Relaxed structures: MnReGe2

Films of MnReGe2 with (001) faces were cut to different thicknesses. Each has the bulk's composition, and bare surfaces. The in-plane lattice was held at the bulk's, and all atoms relaxed.

The (001) surface of MnReGe2 (P21), 9.6 Å film, spin-polarized, relaxed in PBEsol:
16
Lattice="4.7621 0 0 0 4.8081 0 0 0 21.6561" pbc="T T F"
Ge 2.081 4.062 6.008
Re 4.447 4.316 6.844
Ge 4.46 1.882 7.654
Mn 2.147 0.737 8.049
Ge 1.879 3.239 8.697
Mn 4.401 4.201 9.048
Re 3.369 1.868 10.13
Ge 1.026 0.807 10.361
Ge 3.407 4.161 11.295
Re 0.988 3.1 11.526
Mn 2.02 0.767 12.608
Ge 4.26 1.729 12.959
Mn 4.528 4.232 13.607
Ge 2.079 3.087 14.003
Re 2.066 0.652 14.812
Ge 4.462 0.906 15.649

The (001) surface of MnReGe2 (P21), 14.4 Å film, spin-polarized, relaxed in PBEsol:
24
Lattice="4.7621 0 0 0 4.8081 0 0 0 26.4649" pbc="T T F"
Ge 1.96 4.05 6.019
Re 4.311 4.288 6.869
Ge 4.376 1.854 7.673
Mn 2.056 0.731 8.058
Ge 1.773 3.236 8.694
Mn 4.258 4.22 9.074
Re 3.263 1.885 10.154
Ge 0.967 0.772 10.383
Re 0.86 3.108 11.384
Ge 3.321 4.179 11.357
Mn 1.963 0.771 12.69
Ge 4.227 1.693 12.797
Ge 1.846 3.328 13.668
Mn 4.344 4.251 13.775
Ge 0.939 0.843 15.108
Re 3.241 1.913 15.081
Ge 3.348 4.25 16.082
Re 0.882 3.136 16.311
Mn 1.877 0.801 17.391
Ge 4.154 1.786 17.771
Mn 4.437 4.291 18.406
Ge 1.995 3.168 18.792
Re 1.93 0.734 19.596
Ge 4.341 0.972 20.446
